Computed properties of Sr4Mg4GaSn3 (Pm)

Sr4Mg4GaSn3 was derived from SrMgSn (Pnma) by replacing 25% of the Sn by Ga in an ordered pattern.

Method
r2SCAN: meta-GGA DFT (VASP), gave the structure
HSE06: hybrid DFT (VASP), at the r2SCAN geometry
PBEsol: plane-wave DFT (Quantum ESPRESSO), relaxed for itself
PET-OMat-S: machine-learned potential, relaxed for itself

Computing times, on virtual CPUs of a shared Intel Xeon server
Method | k-points | One run
r2SCAN (VASP) | 4×7×4 | not given
r2SCAN (GPAW) | 4×7×4 | 8.8 min on 8 CPUs
PBEsol (Quantum ESPRESSO) | 4×7×4 | not given
SCAN+rVV10 (VASP) | 4×7×4 | not given
LAK (VASP) | 4×7×4 | not given
HSE06 (VASP) | 4×6×4 | not given
PET-OMat-S | n/a | under 1 s on 1 CPU
One run is the wall time to compute the 12-atom cell from scratch, at fixed geometry with those k-points, plus any analysis of its bands, orbitals and charges, which differs between methods. HSE06 (VASP) takes its exact exchange from every second k-point along each axis.

HSE06 tends to make a metal's bands too wide and its moments too large, so a GGA is often nearer to measurement. The density of states is a broadened average over interpolated bands, and can be 20% or more from the value at the Fermi level itself.

Structure
The crystal is monoclinic (Pm). Its primitive cell in POSCAR format:
Sr4Mg4GaSn3
1.0
8.1711 0 -0.0192
0 4.8404 0
-0.0209 0 8.7992
Mg Sr Ga Sn
4 4 1 3
Direct
0.6559 0.25 0.0764
0.3513 0.75 0.9318
0.8472 0.75 0.5594
0.1362 0.25 0.4322
0.5146 0.25 0.6851
0.4954 0.75 0.3114
0.9895 0.75 0.1926
0.0081 0.25 0.8098
0.7829 0.25 0.393
0.2189 0.75 0.606
0.7189 0.75 0.8937
0.281 0.25 0.1086

Properties
Method | Formation energy (eV/atom) | Volume per atom (Å³) | Bulk modulus (GPa) | Density of states within 0.4 eV of E_F (states/eV per atom)
r2SCAN | −0.587 | 29.00 | n/a | 0.31
HSE06 | n/a | n/a | n/a | 0.23
PBEsol | −0.538 | 28.19 | n/a | 0.34
PET-OMat-S | −0.496 | 29.47 | 34 | n/a

It has no band gap in r2SCAN, and the states at the Fermi level are mainly Sn p and Ga p. It has none in HSE06 either.

Stability
At 0 K, PET-OMat-S finds no imaginary vibration in a supercell of 24 atoms. Its r2SCAN energy of mixing from SrMgSn and SrMgGa in the Pnma structure is +5 meV/atom.